Relaxed structures: BaSrIrNiO6

In BaSrIrNiO6, every Ir atom was replaced by Co or Rh. Each began in the structure of BaSrIrNiO6, and the atoms and the lattice relaxed within its symmetry.

BaSrIrNiO6 (F-43m), spin-polarized, relaxed in PBEsol (our DFT code):
{"group": "F-43m", "cell": {"a": 7.881}, "sites": [["Ba", "4c", 0.25, 0.25, 0.25], ["Ir", "4b", 0, 0, 0.5], ["Ni", "4a", 0, 0, 0], ["O", "24f", 0, 0, 0.2541], ["Sr", "4d", 0.25, 0.25, 0.75]]}

BaSrIrNiO6 (F-43m), spin-polarized, relaxed in AM05 (VASP):
{"group": "F-43m", "cell": {"a": 7.904}, "sites": [["Ba", "4c", 0.25, 0.25, 0.25], ["Ir", "4b", 0, 0, 0.5], ["Ni", "4a", 0, 0, 0], ["O", "24f", 0, 0, 0.2537], ["Sr", "4d", 0.25, 0.25, 0.75]]}

BaSrCoNiO6 (F-43m), spin-polarized, relaxed in AM05 (VASP):
{"group": "F-43m", "cell": {"a": 7.667}, "sites": [["Ba", "4c", 0.25, 0.25, 0.25], ["Co", "4b", 0, 0, 0.5], ["Ni", "4a", 0, 0, 0], ["O", "24f", 0, 0, 0.2522], ["Sr", "4d", 0.25, 0.25, 0.75]]}

BaSrCoNiO6 (F-43m), spin-polarized, relaxed in r2SCAN (our DFT code) (doubtful):
{"group": "F-43m", "cell": {"a": 7.717}, "sites": [["Ba", "4c", 0.25, 0.25, 0.25], ["Co", "4b", 0, 0, 0.5], ["Ni", "4a", 0, 0, 0], ["O", "24f", 0, 0, 0.2524], ["Sr", "4d", 0.25, 0.25, 0.75]]}

BaSrCoNiO6 (F-43m), spin-polarized, relaxed in HSE06 (our DFT code) (doubtful):
{"group": "F-43m", "cell": {"a": 7.69}, "sites": [["Ba", "4c", 0.25, 0.25, 0.25], ["Co", "4b", 0, 0, 0.5], ["Ni", "4a", 0, 0, 0], ["O", "24f", 0, 0, 0.2476], ["Sr", "4d", 0.25, 0.25, 0.75]]}

BaSrRhNiO6 (F-43m), spin-polarized, relaxed in AM05 (VASP) (doubtful):
{"group": "F-43m", "cell": {"a": 7.805}, "sites": [["Ba", "4c", 0.25, 0.25, 0.25], ["Ni", "4a", 0, 0, 0], ["O", "24f", 0, 0, 0.2485], ["Rh", "4b", 0, 0, 0.5], ["Sr", "4d", 0.25, 0.25, 0.75]]}

BaSrRhNiO6 (F-43m), spin-polarized, relaxed in r2SCAN (our DFT code):
{"group": "F-43m", "cell": {"a": 7.904}, "sites": [["Ba", "4c", 0.25, 0.25, 0.25], ["Ni", "4a", 0, 0, 0], ["O", "24f", 0, 0, 0.2548], ["Rh", "4b", 0, 0, 0.5], ["Sr", "4d", 0.25, 0.25, 0.75]]}

BaSrRhNiO6 (F-43m), spin-polarized, relaxed in HSE06 (our DFT code):
{"group": "F-43m", "cell": {"a": 7.909}, "sites": [["Ba", "4c", 0.25, 0.25, 0.25], ["Ni", "4a", 0, 0, 0], ["O", "24f", 0, 0, 0.2588], ["Rh", "4b", 0, 0, 0.5], ["Sr", "4d", 0.25, 0.25, 0.75]]}
